Relaxed structures: TaNi

Films of TaNi with (001) faces were cut to different thicknesses. Each has the bulk's composition, and bare surfaces. The in-plane lattice was held at the bulk's, and all atoms relaxed.

The (001) surface of TaNi (P4/nmm), 5.8 Å film, relaxed in r2SCAN:
4
Lattice="3.1392 0 0 0 3.1392 0 0 0 16.9197" pbc="T T F"
Ta 1.57 0 6.558
Ni 0 1.57 7.83
Ni 1.57 0 9.089
Ta 0 1.57 10.361

The (001) surface of TaNi (P4/nmm), 5.8 Å film, relaxed in PBEsol:
4
Lattice="3.1285 0 0 0 3.1285 0 0 0 16.9197" pbc="T T F"
Ta 1.564 0 6.552
Ni 0 1.564 7.833
Ni 1.564 0 9.087
Ta 0 1.564 10.367

The (001) surface of TaNi (P4/nmm), 5.8 Å film, relaxed in r2SCAN+rVV10:
4
Lattice="3.1297 0 0 0 3.1297 0 0 0 16.9197" pbc="T T F"
Ta 1.565 0 6.557
Ni 0 1.565 7.834
Ni 1.565 0 9.086
Ta 0 1.565 10.363

The (001) surface of TaNi (P4/nmm), 11.5 Å film, relaxed in r2SCAN:
8
Lattice="3.1392 0 0 0 3.1392 0 0 0 22.6738" pbc="T T F"
Ta 1.57 0 6.576
Ni 0 1.57 7.774
Ni 1.57 0 9.086
Ta 0 1.57 10.419
Ta 1.57 0 12.255
Ni 0 1.57 13.588
Ni 1.57 0 14.9
Ta 0 1.57 16.098

The (001) surface of TaNi (P4/nmm), 11.5 Å film, relaxed in PBEsol:
8
Lattice="3.1285 0 0 0 3.1285 0 0 0 22.6738" pbc="T T F"
Ta 1.564 0 6.583
Ni 0 1.564 7.798
Ni 1.564 0 9.099
Ta 0 1.564 10.426
Ta 1.564 0 12.247
Ni 0 1.564 13.575
Ni 1.564 0 14.875
Ta 0 1.564 16.09

The (001) surface of TaNi (P4/nmm), 11.5 Å film, relaxed in r2SCAN+rVV10:
8
Lattice="3.1297 0 0 0 3.1297 0 0 0 22.6738" pbc="T T F"
Ta 1.565 0 6.58
Ni 0 1.565 7.787
Ni 1.565 0 9.09
Ta 0 1.565 10.421
Ta 1.565 0 12.253
Ni 0 1.565 13.584
Ni 1.565 0 14.887
Ta 0 1.565 16.093

The (001) surface of TaNi (P4/nmm), 17.3 Å film, relaxed in r2SCAN:
12
Lattice="3.1392 0 0 0 3.1392 0 0 0 28.4278" pbc="T T F"
Ta 1.57 0 6.56
Ni 0 1.57 7.751
Ni 1.57 0 9.07
Ta 0 1.57 10.407
Ta 1.57 0 12.254
Ni 0 1.57 13.548
Ni 1.57 0 14.88
Ta 0 1.57 16.174
Ta 1.57 0 18.021
Ni 0 1.57 19.358
Ni 1.57 0 20.677
Ta 0 1.57 21.868

The (001) surface of TaNi (P4/nmm), 17.3 Å film, relaxed in PBEsol:
12
Lattice="3.1285 0 0 0 3.1285 0 0 0 28.4278" pbc="T T F"
Ta 1.564 0 6.583
Ni 0 1.564 7.794
Ni 1.564 0 9.1
Ta 0 1.564 10.43
Ta 1.564 0 12.261
Ni 0 1.564 13.554
Ni 1.564 0 14.874
Ta 0 1.564 16.167
Ta 1.564 0 17.998
Ni 0 1.564 19.328
Ni 1.564 0 20.633
Ta 0 1.564 21.845

The (001) surface of TaNi (P4/nmm), 17.3 Å film, relaxed in r2SCAN+rVV10:
12
Lattice="3.1297 0 0 0 3.1297 0 0 0 28.4278" pbc="T T F"
Ta 1.565 0 6.572
Ni 0 1.565 7.772
Ni 1.565 0 9.082
Ta 0 1.565 10.416
Ta 1.565 0 12.259
Ni 0 1.565 13.552
Ni 1.565 0 14.876
Ta 0 1.565 16.169
Ta 1.565 0 18.012
Ni 0 1.565 19.346
Ni 1.565 0 20.656
Ta 0 1.565 21.856
